Relaxed structures: LaPtSi

Biaxial strain was applied to LaPtSi in the (001) plane. Positive strain is tensile. Indices refer to the conventional cell of the ordered crystal (I41md). The atoms and the rest of the lattice relaxed, so that the only stress is the imposed one.

LaPtSi (I41md), relaxed in SCAN+rVV10 (VASP):
{"group": "I4_1md", "cell": {"a": 4.253, "c": 14.391}, "sites": [["La", "4a", 0, 0, 0.9989], ["Pt", "4a", 0, 0, 0.5875], ["Si", "4a", 0, 0, 0.4188]]}

LaPtSi (I41md), relaxed in r2SCAN+SOC (our DFT code):
{"group": "I4_1md", "cell": {"a": 4.271, "c": 14.568}, "sites": [["La", "4a", 0, 0, 0.9993], ["Pt", "4a", 0, 0, 0.587], ["Si", "4a", 0, 0, 0.4188]]}

LaPtSi (I41md), relaxed in HSE12 (our DFT code):
{"group": "I4_1md", "cell": {"a": 4.257, "c": 14.607}, "sites": [["La", "4a", 0, 0, 0.9994], ["Pt", "4a", 0, 0, 0.5867], ["Si", "4a", 0, 0, 0.419]]}

LaPtSi (I41md), relaxed in vdW-DF-cx (SIESTA):
{"group": "I4_1md", "cell": {"a": 4.246, "c": 14.576}, "sites": [["La", "4a", 0, 0, 0.9995], ["Pt", "4a", 0, 0, 0.5868], ["Si", "4a", 0, 0, 0.4189]]}

LaPtSi (I41md), -0.5% biaxial strain in the (001) plane, relaxed in r2SCAN (our DFT code):
{"group": "I4_1md", "cell": {"a": 4.259, "c": 14.635}, "sites": [["La", "4a", 0, 0, 0.9992], ["Pt", "4a", 0, 0, 0.5869], ["Si", "4a", 0, 0, 0.4191]]}

LaPtSi (I41md), -0.5% biaxial strain in the (001) plane, relaxed in PBEsol (our DFT code):
{"group": "I4_1md", "cell": {"a": 4.214, "c": 14.519}, "sites": [["La", "4a", 0, 0, 0.9993], ["Pt", "4a", 0, 0, 0.5867], ["Si", "4a", 0, 0, 0.4191]]}

LaPtSi (I41md), -0.5% biaxial strain in the (001) plane, relaxed in LDA (VASP):
{"group": "I4_1md", "cell": {"a": 4.19, "c": 14.454}, "sites": [["La", "4a", 0, 0, 0.9992], ["Pt", "4a", 0, 0, 0.5867], ["Si", "4a", 0, 0, 0.4192]]}

LaPtSi (I41md), -0.5% biaxial strain in the (001) plane, relaxed in SCAN+rVV10 (VASP):
{"group": "I4_1md", "cell": {"a": 4.231, "c": 14.458}, "sites": [["La", "4a", 0, 0, 0.999], ["Pt", "4a", 0, 0, 0.5872], ["Si", "4a", 0, 0, 0.419]]}

LaPtSi (I41md), -0.5% biaxial strain in the (001) plane, relaxed in r2SCAN+SOC (our DFT code):
{"group": "I4_1md", "cell": {"a": 4.25, "c": 14.635}, "sites": [["La", "4a", 0, 0, 0.9996], ["Pt", "4a", 0, 0, 0.5867], ["Si", "4a", 0, 0, 0.419]]}

LaPtSi (I41md), -0.5% biaxial strain in the (001) plane, relaxed in HSE06 (our DFT code):
{"group": "I4_1md", "cell": {"a": 4.24, "c": 14.654}, "sites": [["La", "4a", 0, 0, 0.9996], ["Pt", "4a", 0, 0, 0.5865], ["Si", "4a", 0, 0, 0.4191]]}

LaPtSi (I41md), -0.5% biaxial strain in the (001) plane, relaxed in vdW-DF-cx (SIESTA):
{"group": "I4_1md", "cell": {"a": 4.226, "c": 14.643}, "sites": [["La", "4a", 0, 0, 0.9996], ["Pt", "4a", 0, 0, 0.5864], ["Si", "4a", 0, 0, 0.4191]]}

LaPtSi (I41md), -1% biaxial strain in the (001) plane, relaxed in r2SCAN (our DFT code):
{"group": "I4_1md", "cell": {"a": 4.238, "c": 14.706}, "sites": [["La", "4a", 0, 0, 0.9995], ["Pt", "4a", 0, 0, 0.5865], ["Si", "4a", 0, 0, 0.4192]]}

LaPtSi (I41md), -1% biaxial strain in the (001) plane, relaxed in PBEsol (our DFT code):
{"group": "I4_1md", "cell": {"a": 4.193, "c": 14.592}, "sites": [["La", "4a", 0, 0, 0.9996], ["Pt", "4a", 0, 0, 0.5863], ["Si", "4a", 0, 0, 0.4193]]}

LaPtSi (I41md), -1% biaxial strain in the (001) plane, relaxed in LDA (VASP):
{"group": "I4_1md", "cell": {"a": 4.169, "c": 14.527}, "sites": [["La", "4a", 0, 0, 0.9995], ["Pt", "4a", 0, 0, 0.5863], ["Si", "4a", 0, 0, 0.4194]]}

LaPtSi (I41md), -1% biaxial strain in the (001) plane, relaxed in SCAN+rVV10 (VASP):
{"group": "I4_1md", "cell": {"a": 4.21, "c": 14.526}, "sites": [["La", "4a", 0, 0, 0.9993], ["Pt", "4a", 0, 0, 0.5868], ["Si", "4a", 0, 0, 0.4191]]}

LaPtSi (I41md), -1% biaxial strain in the (001) plane, relaxed in r2SCAN+SOC (our DFT code):
{"group": "I4_1md", "cell": {"a": 4.229, "c": 14.704}, "sites": [["La", "4a", 0, 0, 0.9998], ["Pt", "4a", 0, 0, 0.5863], ["Si", "4a", 0, 0, 0.4191]]}

LaPtSi (I41md), -1% biaxial strain in the (001) plane, relaxed in HSE06 (our DFT code):
{"group": "I4_1md", "cell": {"a": 4.219, "c": 14.723}, "sites": [["La", "4a", 0, 0, 0.9999], ["Pt", "4a", 0, 0, 0.5861], ["Si", "4a", 0, 0, 0.4192]]}

LaPtSi (I41md), -1% biaxial strain in the (001) plane, relaxed in vdW-DF-cx (SIESTA):
{"group": "I4_1md", "cell": {"a": 4.204, "c": 14.714}, "sites": [["La", "4a", 0, 0, 0.9998], ["Pt", "4a", 0, 0, 0.586], ["Si", "4a", 0, 0, 0.4194]]}

LaPtSi (I41md), -1.5% biaxial strain in the (001) plane, relaxed in r2SCAN (our DFT code):
{"group": "I4_1md", "cell": {"a": 4.216, "c": 14.778}, "sites": [["La", "4a", 0, 0, 0.9998], ["Pt", "4a", 0, 0, 0.5861], ["Si", "4a", 0, 0, 0.4194]]}

LaPtSi (I41md), -1.5% biaxial strain in the (001) plane, relaxed in PBEsol (our DFT code):
{"group": "I4_1md", "cell": {"a": 4.172, "c": 14.666}, "sites": [["La", "4a", 0, 0, 0.9998], ["Pt", "4a", 0, 0, 0.5859], ["Si", "4a", 0, 0, 0.4195]]}

LaPtSi (I41md), -1.5% biaxial strain in the (001) plane, relaxed in LDA (VASP):
{"group": "I4_1md", "cell": {"a": 4.148, "c": 14.603}, "sites": [["La", "4a", 0, 0, 0.9998], ["Pt", "4a", 0, 0, 0.5858], ["Si", "4a", 0, 0, 0.4195]]}

LaPtSi (I41md), -1.5% biaxial strain in the (001) plane, relaxed in SCAN+rVV10 (VASP):
{"group": "I4_1md", "cell": {"a": 4.189, "c": 14.596}, "sites": [["La", "4a", 0, 0, 0.9996], ["Pt", "4a", 0, 0, 0.5864], ["Si", "4a", 0, 0, 0.4193]]}

LaPtSi (I41md), -1.5% biaxial strain in the (001) plane, relaxed in r2SCAN+SOC (our DFT code):
{"group": "I4_1md", "cell": {"a": 4.208, "c": 14.774}, "sites": [["La", "4a", 0, 0, 0.0001], ["Pt", "4a", 0, 0, 0.5859], ["Si", "4a", 0, 0, 0.4192]]}

LaPtSi (I41md), -1.5% biaxial strain in the (001) plane, relaxed in HSE06 (our DFT code):
{"group": "I4_1md", "cell": {"a": 4.198, "c": 14.795}, "sites": [["La", "4a", 0, 0, 0.0003], ["Pt", "4a", 0, 0, 0.5856], ["Si", "4a", 0, 0, 0.4193]]}

LaPtSi (I41md), -1.5% biaxial strain in the (001) plane, relaxed in HSE12 (our DFT code):
{"group": "I4_1md", "cell": {"a": 4.193, "c": 14.812}, "sites": [["La", "4a", 0, 0, 0.0004], ["Pt", "4a", 0, 0, 0.5855], ["Si", "4a", 0, 0, 0.4193]]}

LaPtSi (I41md), -1.5% biaxial strain in the (001) plane, relaxed in vdW-DF-cx (SIESTA):
{"group": "I4_1md", "cell": {"a": 4.183, "c": 14.789}, "sites": [["La", "4a", 0, 0, 0.0001], ["Pt", "4a", 0, 0, 0.5856], ["Si", "4a", 0, 0, 0.4195]]}

LaPtSi (I41md), -1.5% biaxial strain in the (001) plane, other dimensions held, relaxed in r2SCAN (our DFT code):
{"group": "I4_1md", "cell": {"a": 4.216, "c": 14.566}, "sites": [["La", "4a", 0, 0, 0.9995], ["Pt", "4a", 0, 0, 0.5866], ["Si", "4a", 0, 0, 0.4191]]}

LaPtSi (I41md), -1.5% biaxial strain in the (001) plane, other dimensions held, relaxed in PBEsol (our DFT code):
{"group": "I4_1md", "cell": {"a": 4.172, "c": 14.448}, "sites": [["La", "4a", 0, 0, 0.9995], ["Pt", "4a", 0, 0, 0.5865], ["Si", "4a", 0, 0, 0.4192]]}

LaPtSi (I41md), -1.5% biaxial strain in the (001) plane, other dimensions held, relaxed in LDA (VASP):
{"group": "I4_1md", "cell": {"a": 4.148, "c": 14.382}, "sites": [["La", "4a", 0, 0, 0.9995], ["Pt", "4a", 0, 0, 0.5864], ["Si", "4a", 0, 0, 0.4193]]}

LaPtSi (I41md), -1.5% biaxial strain in the (001) plane, other dimensions held, relaxed in SCAN+rVV10 (VASP):
{"group": "I4_1md", "cell": {"a": 4.189, "c": 14.392}, "sites": [["La", "4a", 0, 0, 0.9993], ["Pt", "4a", 0, 0, 0.5869], ["Si", "4a", 0, 0, 0.419]]}

LaPtSi (I41md), -1.5% biaxial strain in the (001) plane, other dimensions held, relaxed in r2SCAN+SOC (our DFT code):
{"group": "I4_1md", "cell": {"a": 4.208, "c": 14.567}, "sites": [["La", "4a", 0, 0, 0.9998], ["Pt", "4a", 0, 0, 0.5864], ["Si", "4a", 0, 0, 0.419]]}

LaPtSi (I41md), -1.5% biaxial strain in the (001) plane, other dimensions held, relaxed in HSE06 (our DFT code):
{"group": "I4_1md", "cell": {"a": 4.198, "c": 14.586}, "sites": [["La", "4a", 0, 0, 0.9998], ["Pt", "4a", 0, 0, 0.5862], ["Si", "4a", 0, 0, 0.4192]]}

LaPtSi (I41md), -1.5% biaxial strain in the (001) plane, other dimensions held, relaxed in vdW-DF-cx (SIESTA):
{"group": "I4_1md", "cell": {"a": 4.183, "c": 14.574}, "sites": [["La", "4a", 0, 0, 0.9998], ["Pt", "4a", 0, 0, 0.5862], ["Si", "4a", 0, 0, 0.4193]]}
